Relaxed structures: CaInAlF6

In CaInAlF6, a fraction x of the F atoms was replaced by Cl. Every composition used one cell of 9 atoms with 6 of these sites, and the atoms and the lattice relaxed.

CaInAlF6 (P312), relaxed in optPBE-vdW (VASP):
{"group": "P312", "cell": {"a": 5.65, "c": 5.659}, "sites": [["Al", "1a", 0, 0, 0], ["Ca", "1c", "1/3", "2/3", 0], ["F", "6l", 0.0171, 0.2774, 0.8148], ["In", "1f", "2/3", "1/3", 0.5]]}

CaInAlF6 (P312), relaxed in WC (GPAW):
{"group": "P312", "cell": {"a": 5.579, "c": 5.612}, "sites": [["Al", "1a", 0, 0, 0], ["Ca", "1c", "1/3", "2/3", 0], ["F", "6l", 0.016, 0.2787, 0.8148], ["In", "1f", "2/3", "1/3", 0.5]]}

CaInAlF6 (P312), relaxed in r2SCAN+rVV10 (our DFT code):
{"group": "P312", "cell": {"a": 5.563, "c": 5.521}, "sites": [["Al", "1a", 0, 0, 0], ["Ca", "1c", "1/3", "2/3", 0], ["F", "6l", 0.0158, 0.2767, 0.8133], ["In", "1f", "2/3", "1/3", 0.5]]}

CaInAlF6 (P312), relaxed in HISS (our DFT code):
{"group": "P312", "cell": {"a": 5.58, "c": 5.802}, "sites": [["Al", "1a", 0, 0, 0], ["Ca", "1c", "1/3", "2/3", 0], ["F", "6l", 0.0159, 0.2755, 0.8228], ["In", "1f", "2/3", "1/3", 0.5]]}

CaInAlF6 (P312), relaxed in HSE06 (VASP):
{"group": "P312", "cell": {"a": 5.603, "c": 5.787}, "sites": [["Al", "1a", 0, 0, 0], ["Ca", "1c", "1/3", "2/3", 0], ["F", "6l", 0.016, 0.2756, 0.8214], ["In", "1f", "2/3", "1/3", 0.5]]}

CaInAlF6 (P312), relaxed in LDA (CP2K):
{"group": "P312", "cell": {"a": 5.514, "c": 5.385}, "sites": [["Al", "1a", 0, 0, 0], ["Ca", "1c", "1/3", "2/3", 0], ["F", "6l", 0.0148, 0.2772, 0.8096], ["In", "1f", "2/3", "1/3", 0.5]]}

CaInAlCl2F4 (C2), relaxed in PBEsol (our DFT code):
{"group": "C2", "cell": {"a": 6.025, "b": 9.774, "c": 6.191, "beta": 95.03}, "sites": [["Al", "2a", 0, 0.6596, 0], ["Ca", "2a", 0, 0.9861, 0], ["Cl", "4c", 0.2498, 0.6506, 0.7178], ["F", "4c", 0.1538, 0.7943, 0.1429], ["F", "4c", 0.1753, 0.533, 0.1379], ["In", "2b", 0, 0.3984, 0.5]]}

CaInAlCl2F4 (C2), relaxed in HSE06 (VASP):
{"group": "C2", "cell": {"a": 6.08, "b": 9.863, "c": 6.43, "beta": 94.49}, "sites": [["Al", "2a", 0, 0.6595, 0], ["Ca", "2a", 0, 0.9862, 0], ["Cl", "4c", 0.2486, 0.1501, 0.2736], ["F", "4c", 0.1496, 0.7926, 0.1371], ["F", "4c", 0.1726, 0.5348, 0.1313], ["In", "2b", 0, 0.3993, 0.5]]}

CaInAlCl2F4 (C2), relaxed in LDA (CP2K):
{"group": "C2", "cell": {"a": 5.949, "b": 9.702, "c": 5.876, "beta": 96.06}, "sites": [["Al", "2a", 0, 0.6606, 0], ["Ca", "2a", 0, 0.9879, 0], ["Cl", "4c", 0.2456, 0.6526, 0.7071], ["F", "4c", 0.1588, 0.7948, 0.1492], ["F", "4c", 0.1761, 0.5332, 0.1449], ["In", "2b", 0, 0.3901, 0.5]]}

CaInAlCl4F2 (C2), relaxed in PBEsol (our DFT code):
{"group": "C2", "cell": {"a": 5.875, "b": 11.161, "c": 6.703, "beta": 98.53}, "sites": [["Al", "2a", 0, 0.3269, 0], ["Ca", "2a", 0, 0.9863, 0], ["Cl", "4c", 0.0727, 0.1806, 0.7699], ["Cl", "4c", 0.0872, 0.4767, 0.7664], ["F", "4c", 0.2076, 0.8386, 0.889], ["In", "2b", 0, 0.695, 0.5]]}

CaInAlCl4F2 (C2), relaxed in optPBE-vdW (VASP):
{"group": "C2", "cell": {"a": 5.945, "b": 11.265, "c": 6.738, "beta": 98.14}, "sites": [["Al", "2a", 0, 0.3258, 0], ["Ca", "2a", 0, 0.9848, 0], ["Cl", "4c", 0.0814, 0.1784, 0.7719], ["Cl", "4c", 0.0906, 0.4734, 0.7653], ["F", "4c", 0.2083, 0.8357, 0.8845], ["In", "2b", 0, 0.7146, 0.5]]}

CaInAlCl4F2 (C2), relaxed in WC (GPAW):
{"group": "C2", "cell": {"a": 5.865, "b": 11.197, "c": 6.79, "beta": 102.32}, "sites": [["Al", "2a", 0, 0.3266, 0], ["Ca", "2a", 0, 0.987, 0], ["Cl", "4c", 0.0558, 0.1813, 0.7694], ["Cl", "4c", 0.0676, 0.4767, 0.7675], ["F", "4c", 0.1967, 0.8384, 0.8877], ["In", "2b", 0, 0.6937, 0.5]]}

CaInAlCl4F2 (C2), relaxed in r2SCAN+rVV10 (our DFT code):
{"group": "C2", "cell": {"a": 5.82, "b": 11.133, "c": 6.736, "beta": 100.95}, "sites": [["Al", "2a", 0, 0.3254, 0], ["Ca", "2a", 0, 0.9859, 0], ["Cl", "4c", 0.0658, 0.1797, 0.7685], ["Cl", "4c", 0.0706, 0.4763, 0.7653], ["F", "4c", 0.2004, 0.8351, 0.8903], ["In", "2b", 0, 0.7065, 0.5]]}

CaInAlCl4F2 (C2), relaxed in HISS (our DFT code):
{"group": "C2", "cell": {"a": 5.912, "b": 11.298, "c": 6.909, "beta": 99.75}, "sites": [["Al", "2a", 0, 0.3266, 0], ["Ca", "2a", 0, 0.9867, 0], ["Cl", "4c", 0.064, 0.1823, 0.7764], ["Cl", "4c", 0.0795, 0.4757, 0.7716], ["F", "4c", 0.2099, 0.8399, 0.8962], ["In", "2b", 0, 0.6911, 0.5]]}

CaInAlCl4F2 (C2), relaxed in HSE06 (VASP):
{"group": "C2", "cell": {"a": 5.947, "b": 11.311, "c": 6.949, "beta": 100.76}, "sites": [["Al", "2a", 0, 0.3267, 0], ["Ca", "2a", 0, 0.9861, 0], ["Cl", "4c", 0.0617, 0.182, 0.777], ["Cl", "4c", 0.0763, 0.4749, 0.7719], ["F", "4c", 0.2074, 0.8396, 0.8933], ["In", "2b", 0, 0.6943, 0.5]]}

CaInAlCl4F2 (C2), relaxed in LDA (CP2K):
{"group": "C2", "cell": {"a": 5.703, "b": 11.047, "c": 6.564, "beta": 101.91}, "sites": [["Al", "2a", 0, 0.3257, 0], ["Ca", "2a", 0, 0.988, 0], ["Cl", "4c", 0.0625, 0.1801, 0.7636], ["Cl", "4c", 0.0649, 0.4752, 0.7614], ["F", "4c", 0.1928, 0.834, 0.8849], ["In", "2b", 0, 0.7075, 0.5]]}

CaInAlCl5F (P1), relaxed in PBEsol (our DFT code):
9
Lattice="6.3002 -0.1962 0.0979 -3.3193 5.7579 -0.3195 0.1016 -0.3248 6.4391" pbc="T T T"
Ca 0.022 0.063 0.023
Al 3.016 1.809 0.032
F 1.461 1.561 0.862
Cl 4.052 0.325 1.544
Cl 3.535 3.574 1.502
In 0.037 3.383 2.738
Cl 2.416 -0.238 5.014
Cl 2.222 3.071 5.002
Cl 5.138 1.609 5.35

CaInAlCl5F (P1), relaxed in HSE06 (VASP):
9
Lattice="6.3642 -0.1667 0.1396 -3.3262 5.8197 -0.3283 0.14 -0.2983 6.735" pbc="T T T"
Al 3.048 1.853 0.045
Ca 0.036 0.065 0.057
F 1.49 1.616 0.857
Cl 4.048 0.327 1.544
Cl 3.611 3.594 1.526
In 0.098 3.465 2.994
Cl 2.461 -0.148 5.291
Cl 2.331 3.173 5.317
Cl 5.209 1.637 5.656

CaInAlCl5F (P1), relaxed in LDA (CP2K):
9
Lattice="6.1907 -0.2448 0.0602 -3.3045 5.731 -0.3262 0.068 -0.3713 6.0917" pbc="T T T"
Al 2.961 1.765 0.035
F 1.42 1.478 0.861
Cl 3.353 3.58 1.468
Cl 4.049 0.383 1.575
In -0.019 3.285 2.35
Cl 2.072 2.894 4.634
Cl 2.42 -0.372 4.737
Cl -1.152 1.86 4.991
Ca 0.051 -0.332 6.024

CaInAlCl6 (P312), relaxed in PBEsol (our DFT code):
{"group": "P312", "cell": {"a": 6.642, "c": 6.683}, "sites": [["Al", "1a", 0, 0, 0], ["Ca", "1c", "1/3", "2/3", 0], ["Cl", "6l", 0.0122, 0.2912, 0.7951], ["In", "1f", "2/3", "1/3", 0.5]]}

CaInAlCl6 (P312), relaxed in optPBE-vdW (VASP):
{"group": "P312", "cell": {"a": 6.765, "c": 6.671}, "sites": [["Al", "1a", 0, 0, 0], ["Ca", "1c", "1/3", "2/3", 0], ["Cl", "6l", 0.017, 0.2913, 0.7917], ["In", "1f", "2/3", "1/3", 0.5]]}

CaInAlCl6 (P312), relaxed in r2SCAN+rVV10 (our DFT code):
{"group": "P312", "cell": {"a": 6.672, "c": 6.606}, "sites": [["Al", "1a", 0, 0, 0], ["Ca", "1c", "1/3", "2/3", 0], ["Cl", "6l", 0.0139, 0.2908, 0.792], ["In", "1f", "2/3", "1/3", 0.5]]}

CaInAlCl6 (P312), relaxed in HISS (our DFT code):
{"group": "P312", "cell": {"a": 6.691, "c": 6.907}, "sites": [["Al", "1a", 0, 0, 0], ["Ca", "1c", "1/3", "2/3", 0], ["Cl", "6l", 0.0114, 0.2883, 0.8031], ["In", "1f", "2/3", "1/3", 0.5]]}

CaInAlCl6 (P312), relaxed in HSE06 (VASP):
{"group": "P312", "cell": {"a": 6.717, "c": 6.923}, "sites": [["Al", "1a", 0, 0, 0], ["Ca", "1c", "1/3", "2/3", 0], ["Cl", "6l", 0.0124, 0.2886, 0.8024], ["In", "1f", "2/3", "1/3", 0.5]]}

CaInAlCl6 (P312), relaxed in LDA (CP2K):
{"group": "P312", "cell": {"a": 6.604, "c": 6.333}, "sites": [["Al", "1a", 0, 0, 0], ["Ca", "1c", "1/3", "2/3", 0], ["Cl", "6l", 0.0164, 0.2916, 0.784], ["In", "1f", "2/3", "1/3", 0.5]]}
